Relaxed structures: Mn4SnO8

One point defect at a time was put into Mn4SnO8: O vacancy (site 1 of 3); O vacancy (site 2 of 3). The perfect cell has 26 atoms. Its lattice was held, and the atoms relaxed.

A neutral O vacancy (site 1 of 3) in Mn4SnO8 (C2/m), 26-atom cell, spin-polarized, not the ground state, relaxed in r2SCAN:
25
Lattice="0 5.632 0 4.8334 -2.816 1.5111 2.9717 0 -10.6387" pbc="T T T"
O 3.546 2.816 -9.451
Mn 7.661 -1.35 -9.052
Mn 7.661 1.35 -9.052
Sn 2.452 0 -8.164
O 5.873 -1.472 -7.654
O 5.873 1.472 -7.654
Mn 4.467 2.816 -7.554
Mn 4.945 0 -6.798
O 3.49 1.332 -6.8
O 3.49 4.3 -6.8
Mn 1.656 1.438 -5.42
Mn 1.656 4.194 -5.42
O 5.953 2.816 -5.091
O 5.827 0 -4.996
O 2.017 0 -4.187
O 2.138 2.816 -4.225
Mn 2.831 2.816 -2.287
O 4.276 -1.509 -2.171
O 4.276 1.509 -2.171
O 1.833 1.312 -1.553
O 1.833 4.32 -1.553
Mn 3.295 0 -1.478
Sn 5.5 2.816 -1.154
O 4.076 0 0.417
O 4.238 2.816 0.49

A neutral O vacancy (site 1 of 3) in Mn4SnO8 (C2/m), 26-atom cell, spin-polarized, not the ground state, relaxed in PBEsol:
25
Lattice="0 5.6016 0 4.8138 -2.8008 1.5264 2.908 0 -10.5808" pbc="T T T"
O 3.494 2.801 -9.407
Mn 7.588 -1.345 -8.99
Mn 7.588 1.345 -8.99
Sn 2.452 0 -8.139
O 5.822 -1.456 -7.627
O 5.822 1.456 -7.627
Mn 4.431 2.801 -7.511
Mn 4.913 0 -6.747
O 3.465 1.338 -6.723
O 3.465 4.264 -6.723
Mn 1.658 1.429 -5.405
Mn 1.658 4.173 -5.405
O 5.811 0 -4.967
O 5.92 2.801 -5.044
O 2 0 -4.167
O 2.098 2.801 -4.193
Mn 2.767 2.801 -2.256
O 4.198 -1.493 -2.147
O 4.198 1.493 -2.147
O 1.771 1.313 -1.5
O 1.771 4.289 -1.5
Mn 3.234 0 -1.431
Sn 5.437 2.801 -1.135
O 4.042 0 0.435
O 4.175 2.801 0.525

A neutral O vacancy (site 1 of 3) in Mn4SnO8 (C2/m), 26-atom cell, spin-polarized, not the ground state, relaxed in HSE06:
25
Lattice="0 5.6011 0 4.9311 -2.8006 1.38 3.4234 0 -10.9682" pbc="T T T"
O 3.868 2.801 -9.726
Mn 8.104 -1.35 -9.453
Mn 8.104 1.35 -9.453
Sn 2.76 0 -8.4
O 6.258 -1.472 -7.985
O 6.258 1.472 -7.985
Mn 4.857 2.801 -7.856
Mn 5.329 0 -7.15
O 3.889 1.309 -7.13
O 3.889 4.292 -7.13
Mn 1.902 1.428 -5.594
Mn 1.902 4.173 -5.594
O 6.409 2.801 -5.428
O 6.238 0 -5.325
O 2.369 2.801 -4.416
O 2.081 0 -4.339
Mn 3.025 2.801 -2.427
O 4.454 -1.504 -2.287
O 4.454 1.504 -2.287
O 2.024 1.302 -1.745
O 2.024 4.3 -1.745
Mn 3.456 0 -1.642
Sn 5.722 2.801 -1.352
O 4.167 0 0.331
O 4.478 2.801 0.353

A neutral O vacancy (site 2 of 3) in Mn4SnO8 (C2/m), 26-atom cell, spin-polarized, not the ground state, relaxed in r2SCAN (doubtful: the cell, or its vacuum, may be too small for this result):
25
Lattice="0 5.632 0 4.8334 -2.816 1.5111 2.9717 0 -10.6387" pbc="T T T"
O 2.95 0 -9.395
O 3.223 2.816 -9.426
Mn 3.657 2.816 -7.47
O 5.013 -1.505 -7.267
O 5.013 1.505 -7.267
O 2.471 1.421 -6.931
O 2.471 4.211 -6.931
Sn 6.316 2.816 -6.499
Mn 4.119 0 -6.231
Mn 1.521 1.41 -5.279
Mn 1.521 4.222 -5.279
O 2.488 2.816 -4.625
O 5.337 2.816 -4.567
O 2.754 0 -4.428
Mn 3.489 2.816 -2.843
Sn 1.431 0 -2.652
O 5.198 -1.438 -2.255
O 5.198 1.438 -2.255
O 2.661 1.293 -1.719
O 2.661 4.339 -1.719
Mn 4.051 0 -1.607
Mn 0.053 1.432 -0.008
Mn 0.053 4.2 -0.008
O 4.672 0 0.291
O 4.805 2.816 0.265

A neutral O vacancy (site 2 of 3) in Mn4SnO8 (C2/m), 26-atom cell, spin-polarized, not the ground state, relaxed in PBEsol (doubtful: the cell, or its vacuum, may be too small for this result):
25
Lattice="0 5.6016 0 4.8138 -2.8008 1.5264 2.908 0 -10.5808" pbc="T T T"
O 3.225 2.801 -9.383
O 2.998 0 -9.344
Mn 3.665 2.801 -7.44
O 5.01 -1.483 -7.233
O 5.01 1.483 -7.233
O 2.489 1.419 -6.868
O 2.489 4.183 -6.868
Sn 6.315 2.801 -6.451
Mn 4.114 0 -6.188
Mn 1.479 1.407 -5.256
Mn 1.479 4.195 -5.256
O 2.421 2.801 -4.539
O 5.303 2.801 -4.542
O 2.686 0 -4.394
Mn 3.406 2.801 -2.773
Sn 1.358 0 -2.648
O 5.083 -1.431 -2.253
O 5.083 1.431 -2.253
O 2.577 1.297 -1.678
O 2.577 4.305 -1.678
Mn 3.966 0 -1.567
Mn 0.076 1.423 -0.017
Mn 0.076 4.179 -0.017
O 4.62 0 0.305
O 4.696 2.801 0.282
